Relaxed structures: Y2ScAg

In Y2ScAg, one Sc atom in 8 was replaced by Cd or Ta. All runs used one cell of 32 atoms, in which the atoms and the lattice relaxed.

Y2ScAg (P4/mmm), relaxed in PBEsol:
{"group": "P4/mmm", "cell": {"a": 3.49, "c": 8.313}, "sites": [["Ag", "1d", 0.5, 0.5, 0.5], ["Sc", "1c", 0.5, 0.5, 0], ["Y", "2g", 0, 0, 0.2738]]}

Y2ScAg (P4/mmm), relaxed in HSE06:
{"group": "P4/mmm", "cell": {"a": 3.575, "c": 8.453}, "sites": [["Ag", "1d", 0.5, 0.5, 0.5], ["Sc", "1c", 0.5, 0.5, 0], ["Y", "2g", 0, 0, 0.2739]]}

Cd substituting for Sc in Y2ScAg (P4/mmm), 1 in 8, relaxed in r2SCAN:
{"group": "I4/mmm", "cell": {"a": 10.112, "c": 16.466}, "sites": [["Ag", "4d", 0, 0.5, 0.25], ["Ag", "4e", 0, 0, 0.2586], ["Ag", "8f", 0.25, 0.25, 0.25], ["Cd", "2a", 0, 0, 0], ["Sc", "2b", 0, 0, 0.5], ["Sc", "4c", 0, 0.5, 0], ["Sc", "8h", 0.2488, 0.2488, 0.5], ["Y", "16n", 0, 0.2489, 0.137], ["Y", "16n", 0, 0.2525, 0.3636]]}

Cd substituting for Sc in Y2ScAg (P4/mmm), 1 in 8, relaxed in PBEsol:
{"group": "I4/mmm", "cell": {"a": 10.042, "c": 15.881}, "sites": [["Ag", "4d", 0, 0.5, 0.25], ["Ag", "4e", 0, 0, 0.2559], ["Ag", "8f", 0.25, 0.25, 0.25], ["Cd", "2a", 0, 0, 0], ["Sc", "2b", 0, 0, 0.5], ["Sc", "4c", 0, 0.5, 0], ["Sc", "8h", 0.2451, 0.2451, 0.5], ["Y", "16n", 0, 0.2491, 0.1339], ["Y", "16n", 0, 0.2514, 0.3632]]}

Cd substituting for Sc in Y2ScAg (P4/mmm), 1 in 8, relaxed in HSE06:
{"group": "I4/mmm", "cell": {"a": 10.156, "c": 16.562}, "sites": [["Ag", "4d", 0, 0.5, 0.25], ["Ag", "4e", 0, 0, 0.2627], ["Ag", "8f", 0.25, 0.25, 0.25], ["Cd", "2a", 0, 0, 0], ["Sc", "2b", 0, 0, 0.5], ["Sc", "4c", 0, 0.5, 0], ["Sc", "8h", 0.2455, 0.2455, 0], ["Y", "16n", 0, 0.25, 0.1387], ["Y", "16n", 0, 0.2532, 0.367]]}

Ta substituting for Sc in Y2ScAg (P4/mmm), 1 in 8, relaxed in r2SCAN:
{"group": "I4/mmm", "cell": {"a": 9.954, "c": 16.859}, "sites": [["Ag", "4d", 0, 0.5, 0.25], ["Ag", "4e", 0, 0, 0.259], ["Ag", "8f", 0.25, 0.25, 0.25], ["Sc", "2b", 0, 0, 0.5], ["Sc", "4c", 0, 0.5, 0], ["Sc", "8h", 0.2383, 0.2383, 0], ["Ta", "2a", 0, 0, 0], ["Y", "16n", 0, 0.2417, 0.1364], ["Y", "16n", 0, 0.2529, 0.3643]]}

Ta substituting for Sc in Y2ScAg (P4/mmm), 1 in 8, relaxed in PBEsol:
{"group": "I4/mmm", "cell": {"a": 9.787, "c": 16.612}, "sites": [["Ag", "4d", 0, 0.5, 0.25], ["Ag", "4e", 0, 0, 0.2569], ["Ag", "8f", 0.25, 0.25, 0.25], ["Sc", "2b", 0, 0, 0.5], ["Sc", "4c", 0, 0.5, 0], ["Sc", "8h", 0.2401, 0.2401, 0], ["Ta", "2a", 0, 0, 0], ["Y", "16n", 0, 0.2428, 0.1351], ["Y", "16n", 0, 0.2523, 0.365]]}

Ta substituting for Sc in Y2ScAg (P4/mmm), 1 in 8, relaxed in HSE06:
{"group": "I4/mmm", "cell": {"a": 10.027, "c": 16.854}, "sites": [["Ag", "4d", 0, 0.5, 0.25], ["Ag", "4e", 0, 0, 0.2615], ["Ag", "8f", 0.25, 0.25, 0.25], ["Sc", "2b", 0, 0, 0.5], ["Sc", "4c", 0, 0.5, 0], ["Sc", "8h", 0.2361, 0.2361, 0], ["Ta", "2a", 0, 0, 0], ["Y", "16n", 0, 0.2408, 0.1367], ["Y", "16n", 0, 0.2531, 0.3663]]}
